Relaxed structures: Ti3Co4Ni2Al3

One point defect at a time was put into Ti3Co4Ni2Al3: Ti-on-Ni antisite (13-fold site); Co-on-Ni antisite (13-fold site). The perfect cell has 48 atoms. Its lattice was held, and the atoms relaxed.

Ti3Co4Ni2Al3 (P4mm), spin-polarized, relaxed in PBEsol:
{"group": "P4mm", "cell": {"a": 2.87, "c": 17.671}, "sites": [["Al", "1a", 0, 0, 0.5082], ["Al", "1a", 0, 0, 0.6665], ["Al", "1a", 0, 0, 0.825], ["Co", "1b", 0.5, 0.5, 0.0742], ["Co", "1b", 0.5, 0.5, 0.4254], ["Co", "1b", 0.5, 0.5, 0.587], ["Co", "1b", 0.5, 0.5, 0.7454], ["Ni", "1b", 0.5, 0.5, 0.2601], ["Ni", "1b", 0.5, 0.5, 0.9056], ["Ti", "1a", 0, 0, 0.1652], ["Ti", "1a", 0, 0, 0.344], ["Ti", "1a", 0, 0, 0.9934]]}

Ti3Co4Ni2Al3 (P4mm), spin-polarized, relaxed in r2SCAN (doubtful):
{"group": "P4mm", "cell": {"a": 2.921, "c": 17.487}, "sites": [["Al", "1a", 0, 0, 0.5091], ["Al", "1a", 0, 0, 0.6663], ["Al", "1a", 0, 0, 0.823], ["Co", "1b", 0.5, 0.5, 0.0761], ["Co", "1b", 0.5, 0.5, 0.4256], ["Co", "1b", 0.5, 0.5, 0.5871], ["Co", "1b", 0.5, 0.5, 0.7459], ["Ni", "1b", 0.5, 0.5, 0.2596], ["Ni", "1b", 0.5, 0.5, 0.9052], ["Ti", "1a", 0, 0, 0.1659], ["Ti", "1a", 0, 0, 0.3447], ["Ti", "1a", 0, 0, 0.9914]]}

A neutral Ti-on-Ni antisite (13-fold site) in Ti3Co4Ni2Al3 (P4mm), 48-atom cell, spin-polarized, relaxed in PBEsol:
{"group": "I4mm", "cell": {"a": 5.739, "c": 35.343}, "sites": [["Al", "8c", 0.2488, 0.2488, 0.3378], ["Al", "8c", 0.2496, 0.2496, 0.9166], ["Al", "8c", 0.2497, 0.2497, 0.4951], ["Co", "2a", 0, 0, 0.0356], ["Co", "2a", 0, 0, 0.2181], ["Co", "2a", 0, 0, 0.3774], ["Co", "2a", 0, 0, 0.456], ["Co", "2a", 0, 0, 0.5369], ["Co", "2a", 0, 0, 0.7072], ["Co", "2a", 0, 0, 0.8777], ["Co", "2a", 0, 0, 0.9562], ["Co", "4b", 0, 0.5, 0.0357], ["Co", "4b", 0, 0.5, 0.2143], ["Co", "4b", 0, 0.5, 0.3774], ["Co", "4b", 0, 0.5, 0.4559], ["Ni", "2a", 0, 0, 0.1176], ["Ni", "2a", 0, 0, 0.297], ["Ni", "2a", 0, 0, 0.7999], ["Ni", "4b", 0, 0.5, 0.1206], ["Ni", "4b", 0, 0.5, 0.2978], ["Ti", "2a", 0, 0, 0.6242], ["Ti", "8c", 0.2432, 0.2432, 0.1683], ["Ti", "8c", 0.2449, 0.2449, 0.7541], ["Ti", "8c", 0.249, 0.249, 0.0764]]}

A neutral Ti-on-Ni antisite (13-fold site) in Ti3Co4Ni2Al3 (P4mm), 48-atom cell, spin-polarized, relaxed in r2SCAN (doubtful):
{"group": "I4mm", "cell": {"a": 5.841, "c": 34.974}, "sites": [["Al", "8c", 0.2493, 0.2493, 0.4944], ["Al", "8c", 0.2495, 0.2495, 0.3387], ["Al", "8c", 0.2497, 0.2497, 0.9165], ["Co", "2a", 0, 0, 0.0357], ["Co", "2a", 0, 0, 0.2155], ["Co", "2a", 0, 0, 0.3771], ["Co", "2a", 0, 0, 0.4558], ["Co", "2a", 0, 0, 0.5366], ["Co", "2a", 0, 0, 0.7106], ["Co", "2a", 0, 0, 0.877], ["Co", "2a", 0, 0, 0.9559], ["Co", "4b", 0, 0.5, 0.0356], ["Co", "4b", 0, 0.5, 0.2139], ["Co", "4b", 0, 0.5, 0.377], ["Co", "4b", 0, 0.5, 0.4557], ["Ni", "2a", 0, 0, 0.1175], ["Ni", "2a", 0, 0, 0.2977], ["Ni", "2a", 0, 0, 0.7983], ["Ni", "4b", 0, 0.5, 0.12], ["Ni", "4b", 0, 0.5, 0.298], ["Ti", "2a", 0, 0, 0.6241], ["Ti", "8c", 0.243, 0.243, 0.1687], ["Ti", "8c", 0.248, 0.248, 0.076], ["Ti", "8c", 0.2482, 0.2482, 0.7552]]}

A neutral Co-on-Ni antisite (13-fold site) in Ti3Co4Ni2Al3 (P4mm), 48-atom cell, spin-polarized, relaxed in PBEsol:
{"group": "I4mm", "cell": {"a": 5.739, "c": 35.343}, "sites": [["Al", "8c", 0.2488, 0.2488, 0.3377], ["Al", "8c", 0.2494, 0.2494, 0.9963], ["Al", "8c", 0.2497, 0.2497, 0.9171], ["Co", "2a", 0, 0, 0.0379], ["Co", "2a", 0, 0, 0.2159], ["Co", "2a", 0, 0, 0.3776], ["Co", "2a", 0, 0, 0.4569], ["Co", "2a", 0, 0, 0.5372], ["Co", "2a", 0, 0, 0.6223], ["Co", "2a", 0, 0, 0.7046], ["Co", "2a", 0, 0, 0.8779], ["Co", "2a", 0, 0, 0.957], ["Co", "4b", 0, 0.5, 0.0376], ["Co", "4b", 0, 0.5, 0.2116], ["Co", "4b", 0, 0.5, 0.3777], ["Co", "4b", 0, 0.5, 0.4569], ["Ni", "2a", 0, 0, 0.1173], ["Ni", "2a", 0, 0, 0.2959], ["Ni", "2a", 0, 0, 0.7998], ["Ni", "4b", 0, 0.5, 0.1207], ["Ni", "4b", 0, 0.5, 0.2972], ["Ti", "8c", 0.2445, 0.2445, 0.7529], ["Ti", "8c", 0.2454, 0.2454, 0.1668], ["Ti", "8c", 0.2479, 0.2479, 0.5783]]}

A neutral Co-on-Ni antisite (13-fold site) in Ti3Co4Ni2Al3 (P4mm), 48-atom cell, spin-polarized, relaxed in r2SCAN (doubtful):
{"group": "I4mm", "cell": {"a": 5.841, "c": 34.974}, "sites": [["Al", "8c", 0.2498, 0.2498, 0.9955], ["Al", "8c", 0.2498, 0.2498, 0.3384], ["Al", "8c", 0.25, 0.25, 0.4168], ["Co", "2a", 0, 0, 0.0374], ["Co", "2a", 0, 0, 0.2125], ["Co", "2a", 0, 0, 0.3769], ["Co", "2a", 0, 0, 0.4565], ["Co", "2a", 0, 0, 0.5374], ["Co", "2a", 0, 0, 0.6233], ["Co", "2a", 0, 0, 0.7106], ["Co", "2a", 0, 0, 0.8769], ["Co", "2a", 0, 0, 0.9565], ["Co", "4b", 0, 0.5, 0.0372], ["Co", "4b", 0, 0.5, 0.212], ["Co", "4b", 0, 0.5, 0.3769], ["Co", "4b", 0, 0.5, 0.4565], ["Ni", "2a", 0, 0, 0.1192], ["Ni", "2a", 0, 0, 0.297], ["Ni", "2a", 0, 0, 0.797], ["Ni", "4b", 0, 0.5, 0.1202], ["Ni", "4b", 0, 0.5, 0.2972], ["Ti", "8c", 0.248, 0.248, 0.167], ["Ti", "8c", 0.249, 0.249, 0.5778], ["Ti", "8c", 0.2496, 0.2496, 0.7542]]}
